Relaxed structures: InSiTe3

In InSiTe3, one In atom in 6 was replaced by Nb, Ru or Ta. All runs used one cell of 30 atoms, in which the atoms and the lattice relaxed.

Nb substituting for In in InSiTe3 (P-31m), 1 in 6, relaxed in r2SCAN+rVV10:
{"group": "R32", "cell": {"a": 12.288, "c": 21.278}, "sites": [["In", "6c", 0, 0, 0.1661], ["In", "9e", 0, 0.3369, 0.5], ["Nb", "3b", 0, 0, 0.5], ["Si", "18f", 0, 0.6679, 0.1125], ["Te", "18f", 0.1034, 0.2089, 0.417], ["Te", "18f", 0.1077, 0.219, 0.0769], ["Te", "18f", 0.1077, 0.89, 0.7435]]}

Nb substituting for In in InSiTe3 (P-31m), 1 in 6, relaxed in rVV10:
{"group": "R32", "cell": {"a": 12.56, "c": 20.958}, "sites": [["In", "6c", 0, 0, 0.3334], ["In", "9d", 0, 0.3392, 0], ["Nb", "3a", 0, 0, 0], ["Si", "18f", 0.0001, 0.6691, 0.3892], ["Te", "18f", 0.1009, 0.8942, 0.9148], ["Te", "18f", 0.106, 0.8869, 0.2383], ["Te", "18f", 0.1088, 0.2208, 0.5726]]}

Ru substituting for In in InSiTe3 (P-31m), 1 in 6, spin-polarized, relaxed in r2SCAN+rVV10:
{"group": "R32", "cell": {"a": 12.169, "c": 21.479}, "sites": [["In", "6c", 0, 0, 0.166], ["In", "9e", 0, 0.3387, 0.5], ["Ru", "3b", 0, 0, 0.5], ["Si", "18f", 0.0005, 0.6718, 0.4464], ["Te", "18f", 0.0938, 0.2014, 0.4212], ["Te", "18f", 0.1062, 0.8884, 0.7442], ["Te", "18f", 0.108, 0.2192, 0.0768]]}

Ru substituting for In in InSiTe3 (P-31m), 1 in 6, spin-polarized, relaxed in rVV10:
{"group": "R32", "cell": {"a": 12.403, "c": 21.296}, "sites": [["In", "6c", 0, 0, 0.1646], ["In", "9e", 0, 0.3395, 0.5], ["Ru", "3b", 0, 0, 0.5], ["Si", "18f", 0.001, 0.6724, 0.4453], ["Te", "18f", 0.0939, 0.2006, 0.4191], ["Te", "18f", 0.1031, 0.8869, 0.7415], ["Te", "18f", 0.1101, 0.8898, 0.0731]]}

Ta substituting for In in InSiTe3 (P-31m), 1 in 6, relaxed in r2SCAN+rVV10:
{"group": "R32", "cell": {"a": 12.296, "c": 21.238}, "sites": [["In", "6c", 0, 0, 0.1655], ["In", "9e", 0, 0.3392, 0.5], ["Si", "18f", 0.0006, 0.6685, 0.1124], ["Ta", "3b", 0, 0, 0.5], ["Te", "18f", 0.1026, 0.2076, 0.4175], ["Te", "18f", 0.1062, 0.889, 0.7431], ["Te", "18f", 0.1077, 0.2196, 0.0764]]}

Ta substituting for In in InSiTe3 (P-31m), 1 in 6, relaxed in rVV10:
{"group": "R32", "cell": {"a": 12.562, "c": 20.972}, "sites": [["In", "6c", 0, 0, 0.1662], ["In", "9e", 0, 0.3412, 0.5], ["Si", "18f", 0.0008, 0.6694, 0.1109], ["Ta", "3b", 0, 0, 0.5], ["Te", "18f", 0.1007, 0.8954, 0.4152], ["Te", "18f", 0.1045, 0.8859, 0.7384], ["Te", "18f", 0.1086, 0.2206, 0.0725]]}
